Relaxed structures: La2Au4AgGa

In La2Au4AgGa, every Ga atom was replaced by Al or Pb. Each began in the structure of La2Au4AgGa, and the atoms and the lattice relaxed within its symmetry.

La2Au4AgPb (R-3m), held on the lattice of La2Au4AgGa, relaxed in PBE (VASP):
{"group": "R-3m", "cell": {"a": 5.166, "c": 23.724}, "sites": [["Ag", "3a", 0, 0, 0], ["Au", "6c", 0, 0, 0.1184], ["Au", "6c", 0, 0, 0.374], ["La", "6c", 0, 0, 0.2487], ["Pb", "3b", 0, 0, 0.5]]}
